Relaxed structures: LaTaO4

In LaTaO4, one O atom in 16 (site 2 of 4) was replaced by N, F or Cl. All runs used one cell of 24 atoms, in which the atoms and the lattice relaxed.

N substituting for O (site 2 of 4) in LaTaO4 (Cmc21), 1 in 16, spin-polarized, relaxed in PBEsol (VASP):
24
Lattice="3.9313 0.0539 5.6108 -3.912 0.0148 5.5972 1.9237 -7.3328 -0.0423" pbc="T T T"
O -0.006 -1.577 1.256
O 2.131 -2.925 2.43
O 0.001 -4.828 2.462
O -1.685 -0.427 3.097
O 1.756 -0.508 3.199
La 0.007 -2.529 3.68
Ta 3.891 -6.066 3.948
Ta 0.007 -6.062 3.983
O 1.944 -6.045 4.358
O 3.928 -4.339 5.03
O -0.002 -4.407 5.122
O -1.835 -2.403 5.33
O 1.838 -2.378 5.371
N -0.427 -6.871 5.86
O 4.132 -6.83 5.888
La -1.962 -4.784 6.482
La 1.963 -4.655 6.554
Ta -1.933 -1.256 6.86
Ta 1.949 -1.159 6.856
O -0.009 -0.899 7.071
O -0.03 -5.101 7.924
O 1.783 -2.816 8.039
O 1.953 -6.117 9.512
La -0.008 -2.233 9.561

F substituting for O (site 2 of 4) in LaTaO4 (Cmc21), 1 in 16, relaxed in PBEsol (VASP):
24
Lattice="3.9433 0.051 5.5711 -3.9443 0.0554 5.572 1.9759 -7.4032 -0.0705" pbc="T T T"
O 0.017 -1.398 1.292
O 0.014 -4.892 2.329
O 2.065 -3.01 2.434
O 1.9 -0.503 3.183
O -1.895 -0.428 3.152
Ta 0.008 -6.018 3.814
La -0.037 -2.434 3.755
Ta 3.928 -6.092 3.906
O 1.954 -6.084 4.126
O 3.956 -4.357 4.98
O -0.014 -4.454 5.061
O -1.899 -2.439 5.325
O 1.9 -2.404 5.329
F -0.098 -6.964 5.802
O 4.054 -6.852 5.847
La -1.982 -4.784 6.38
La 1.964 -4.632 6.433
Ta 1.964 -1.154 6.831
Ta -1.949 -1.356 6.95
O -0.011 -1.096 6.959
O -0.013 -5.113 7.828
O 1.894 -2.855 8.009
La 0.041 -2.213 9.481
O 1.994 -6.068 9.578

Cl substituting for O (site 2 of 4) in LaTaO4 (Cmc21), 1 in 16, relaxed in PBEsol (VASP):
24
Lattice="3.9236 -0.0344 5.6257 -3.9256 -0.0319 5.627 1.964 -7.6744 0.0395" pbc="T T T"
O 0.007 -1.266 1.488
O -0.064 -5.25 2.214
O 1.805 -3.211 2.596
O -2.066 -0.371 3.12
O 2.035 -0.541 3.191
O 1.95 -6.309 3.837
Ta -0.014 -6.193 3.796
Ta 3.918 -6.416 4.041
La -0.062 -2.37 4.114
O 0.002 -4.581 5.04
O 3.907 -4.763 5.214
O 2.053 -2.569 5.436
O -2.069 -2.688 5.469
O 3.804 -7.387 5.848
Cl 0.289 -7.167 6.117
La -1.952 -5.073 6.553
La 1.937 -4.71 6.573
Ta 1.963 -1.281 6.949
O -0.012 -1.706 7.004
Ta -2.009 -1.673 7.149
O 0.066 -5.126 8.169
O 2.1 -2.991 8.18
La 0.051 -2.901 9.451
O 1.979 -6.317 9.832
